Er3Co6Al2 (Im-3m)

The starting structure is that of Tb3Ni6Al2 (Im-3m), with Tb replaced by Er, and Ni replaced by Co.

Method
VASP relaxed the atoms and the lattice in PBE, with PBE PAW potentials (Al, Co, Er_3), a 520 eV cutoff, Gaussian smearing of 0.1 eV and 4×4×4 k-points along the computed cell's own vectors. The spins are collinear and spin–orbit coupling is left out, so no moment has an orbital part. An atom's moment is the part within a sphere round it, so the atoms' moments needn't add up to the cell's. In a test, such moments on V to Ni lay typically 0.2 to 0.4 μB from measured ordered moments. In a test, a search of spin orders like the one below ended with antiparallel spins for three in four known antiferromagnets, and with parallel ones for seven in eight ferromagnets.

Computing times, on virtual CPUs of a shared server
Method | k-points | Work | Runs | Total CPU time
PBE (VASP) | 4×4×4 | 1 cell of 22 atoms, relaxed | 5 | 5.3 h
A total includes any relaxation, mostly from another method's geometry, and further runs for band edges, spin states, other properties or references, whose cells and meshes can differ.

The 4f electrons of Er are frozen in the core, as in Er³⁺, so no computed moment includes theirs. By Hund's rules the free ion has 9 μB, from spin and orbit together, and a crystal's field can lower that. The PBE formation energy is against the pure elements, each relaxed by the same method, and has no fitted corrections. In a test on known compounds, such values lay typically 0.05 eV per atom from measured enthalpies, and over 0.18 in one case of ten. It doesn't show whether the crystal is stable against other compounds.

Structure
The crystal is cubic, Im-3m (No. 229), with a = 8.834 Å. These and the sites are of the conventional cell, and the computed one has 22 atoms.

Element | Site | Position | Spin moment in PBE, without the 4f electrons of Er (μB)
Al | 8c | 1/4, 1/4, 1/4 | −0.03
Co | 24h | 0, 0.3384, 0.3384 | 0.86
Er | 12e | 0, 0, 0.2924 | −0.20

Results
Property | Method and value
Net spin moment of the 22-atom cell, without the 4f electrons of Er | PBE gives 8.61 μB
Formation energy | PBE gives −0.363 eV/atom
Volume | PBE gives 15.67 Å³ per atom

In PBE the state given has parallel spins, and no gap or one of under 0.1 eV. Its spins started with sizes of 2.5 μB on Co. The crystal was first relaxed from a start with parallel spins, and two other patterns of signs were then tried at that geometry. The first state is the one given. The nearest other had antiparallel spins that cancel, and lay 35 meV per atom of Co above it. An order that wasn't tried may lie lower. The relaxation kept the symmetry of the atoms and their starting spins. Any distortions of under 0.02 Å were then averaged out.